Relaxed structures: CaAu2Al

Films of CaAu2Al with (11-20) faces were cut to different thicknesses. Each has the bulk's composition, and bare surfaces. Indices refer to the conventional cell of the ordered crystal (R-3m). The in-plane lattice was held at the bulk's, and all atoms relaxed.

CaAu2Al (R-3m), relaxed in r2SCAN:
{"group": "R-3m", "cell": {"a": 4.46, "c": 15.066}, "sites": [["Al", "3b", 0, 0, 0.5], ["Au", "6c", 0, 0, 0.2077], ["Ca", "3a", 0, 0, 0]]}

CaAu2Al (R-3m), relaxed in PBEsol:
{"group": "R-3m", "cell": {"a": 4.455, "c": 14.652}, "sites": [["Al", "3b", 0, 0, 0.5], ["Au", "6c", 0, 0, 0.2091], ["Ca", "3a", 0, 0, 0]]}

CaAu2Al (R-3m), relaxed in r2SCAN+D3(BJ)-ATM:
{"group": "R-3m", "cell": {"a": 4.452, "c": 14.854}, "sites": [["Al", "3b", 0, 0, 0.5], ["Au", "6c", 0, 0, 0.2088], ["Ca", "3a", 0, 0, 0]]}

The (11-20) surface of CaAu2Al (R-3m), 4.5 Å film, relaxed in r2SCAN:
8
Lattice="7.1927 -0.0962 0 -1.5897 5.415 0 0 0 15.2274" pbc="T T F"
Ca 2.802 2.659 6.231
Au 5.78 0.215 6.527
Au -0.177 5.104 6.527
Al -0.795 2.708 7.368
Al 3.596 -0.048 7.86
Au 4.215 2.348 8.7
Au 1.388 2.971 8.7
Ca 0 0 8.996

The (11-20) surface of CaAu2Al (R-3m), 4.5 Å film, relaxed in PBEsol:
8
Lattice="7.0936 0.0001 0 -1.4966 5.313 0 0 0 15.2274" pbc="T T F"
Ca 2.798 2.657 6.207
Au 5.693 0.242 6.555
Au -0.096 5.071 6.555
Al -0.748 2.656 7.297
Al 3.547 0 7.931
Au 4.199 2.415 8.672
Au 1.398 2.898 8.672
Ca 0 0 9.02

The (11-20) surface of CaAu2Al (R-3m), 4.5 Å film, relaxed in r2SCAN+D3(BJ)-ATM:
8
Lattice="7.1369 -0.0518 0 -1.5446 5.3604 0 0 0 15.2274" pbc="T T F"
Ca 2.796 2.654 6.222
Au 5.727 0.236 6.525
Au -0.135 5.073 6.525
Al -0.772 2.68 7.342
Al 3.568 -0.026 7.885
Au 4.206 2.367 8.703
Au 1.386 2.942 8.703
Ca 0 0 9.006

The (11-20) surface of CaAu2Al (R-3m), 6.7 Å film, relaxed in r2SCAN:
12
Lattice="7.1927 -0.0962 0 -1.5897 5.415 0 0 0 17.4549" pbc="T T F"
Ca 2.802 2.659 6.161
Au 4.936 0.544 6.643
Au 0.667 4.775 6.643
Al -0.795 2.708 7.212
Ca 0 0 8.727
Al 3.596 -0.048 8.727
Au 1.385 2.565 8.727
Au 4.218 2.754 8.727
Al -0.795 2.708 10.243
Au 4.936 0.544 10.812
Au 0.667 4.775 10.812
Ca 2.802 2.659 11.294

The (11-20) surface of CaAu2Al (R-3m), 6.7 Å film, relaxed in PBEsol:
12
Lattice="7.0936 0.0001 0 -1.4966 5.313 0 0 0 17.4549" pbc="T T F"
Ca 2.798 2.657 6.158
Au 4.895 0.565 6.644
Au 0.702 4.748 6.644
Al -0.748 2.656 7.189
Ca 0 0 8.727
Al 3.547 0 8.727
Au 1.403 2.548 8.727
Au 4.194 2.765 8.727
Al -0.748 2.656 10.266
Au 4.895 0.565 10.811
Au 0.702 4.748 10.811
Ca 2.798 2.657 11.297

The (11-20) surface of CaAu2Al (R-3m), 6.7 Å film, relaxed in r2SCAN+D3(BJ)-ATM:
12
Lattice="7.1369 -0.0518 0 -1.5446 5.3604 0 0 0 17.4549" pbc="T T F"
Ca 2.796 2.654 6.153
Au 4.916 0.551 6.642
Au 0.676 4.758 6.642
Al -0.772 2.68 7.202
Ca 0 0 8.727
Al 3.568 -0.026 8.727
Au 1.392 2.547 8.727
Au 4.201 2.761 8.727
Al -0.772 2.68 10.253
Au 4.916 0.551 10.813
Au 0.676 4.758 10.813
Ca 2.796 2.654 11.302

The (11-20) surface of CaAu2Al (R-3m), 8.9 Å film, relaxed in r2SCAN:
16
Lattice="7.1927 -0.0962 0 -1.5897 5.415 0 0 0 19.6823" pbc="T T F"
Au 4.935 0.488 6.496
Au 0.668 4.831 6.496
Al -0.795 2.708 6.627
Ca 2.802 2.659 6.625
Ca 0 0 8.628
Al 3.596 -0.048 8.678
Au 4.967 2.287 8.822
Au 0.636 3.032 8.822
Au 5.028 0.276 10.86
Au 0.575 5.043 10.86
Al -0.795 2.708 11.004
Ca 2.802 2.659 11.054
Ca 0 0 13.057
Al 3.596 -0.048 13.055
Au 5.059 2.076 13.186
Au 0.544 3.243 13.186

The (11-20) surface of CaAu2Al (R-3m), 8.9 Å film, relaxed in PBEsol:
16
Lattice="7.0936 0.0001 0 -1.4966 5.313 0 0 0 19.6823" pbc="T T F"
Au 4.886 0.524 6.505
Au 0.711 4.789 6.505
Al -0.748 2.656 6.62
Ca 2.798 2.657 6.596
Ca 0 0 8.63
Al 3.547 0 8.693
Au 4.916 2.327 8.817
Au 0.681 2.986 8.817
Au 4.976 0.33 10.866
Au 0.62 4.983 10.866
Al -0.748 2.656 10.989
Ca 2.798 2.657 11.053
Ca 0 0 13.086
Al 3.547 0 13.062
Au 5.006 2.133 13.177
Au 0.591 3.18 13.177

The (11-20) surface of CaAu2Al (R-3m), 8.9 Å film, relaxed in r2SCAN+D3(BJ)-ATM:
16
Lattice="7.1369 -0.0518 0 -1.5446 5.3604 0 0 0 19.6823" pbc="T T F"
Au 4.915 0.499 6.497
Au 0.677 4.81 6.497
Al -0.772 2.68 6.622
Ca 2.796 2.654 6.606
Ca 0 0 8.633
Al 3.568 -0.026 8.68
Au 4.935 2.305 8.821
Au 0.657 3.004 8.821
Au 4.998 0.298 10.861
Au 0.595 5.011 10.861
Al -0.772 2.68 11.003
Ca 2.796 2.654 11.049
Ca 0 0 13.077
Al 3.568 -0.026 13.06
Au 5.018 2.104 13.185
Au 0.575 3.205 13.185
